Monoclinic ZrW2TaC4 from first principles

ZrW2TaC4 was built from TiW2TaC4 (C2/m; itself made from TaC by substitution) by replacing Ti by Zr.

How was it computed?
The geometry is from r2SCAN (VASP, 520 eV cutoff) under symmetry constraints. Values from the machine-learned potential MACE-MPA-0 follow a separate relaxation.

Computing times, on virtual CPUs of a shared AMD EPYC server
Method | k-points | One run
r2SCAN (VASP) | 13×13×7 | 3.5 min on 12 CPUs
MACE-MPA-0 | n/a | under 1 s on 1 CPU
One run is the wall time to compute the 8-atom cell from scratch, at fixed geometry with those k-points, plus any analysis of its bands, orbitals and charges, which differs between methods.

The formation energy's elemental references include diamond-cubic C. The density of states is a broadened average over interpolated bands, and can be 20% or more from the value at the Fermi level itself.

Where are the atoms?
data_ZrW2TaC4
_symmetry_space_group_name_H-M 'C2/m'
_symmetry_Int_Tables_number 12
_cell_length_a 10.443
_cell_length_b 3.156
_cell_length_c 5.493
_cell_angle_alpha 90
_cell_angle_beta 100.1
_cell_angle_gamma 90
loop_
_atom_site_label
_atom_site_fract_x
_atom_site_fract_y
_atom_site_fract_z
C1 0.1263 0 0.365
C2 0.3682 0 0.1137
Zr1 0 0.5 0.5
Ta1 0 0 0
W1 0.2496 0 0.7308

What is known of its stability?
At 0 K, MACE-MPA-0 finds no imaginary vibration in a supercell of 64 atoms.

What does the calculation predict?
Method | Formation energy (eV/atom) | Volume per atom (Å³) | Bulk modulus (GPa) | Density of states at E_F (states/eV per atom)
r2SCAN | −0.391 | 11.14 | n/a | 0.25
MACE-MPA-0 | −0.346 | 11.26 | 283 | n/a

It has no band gap in r2SCAN.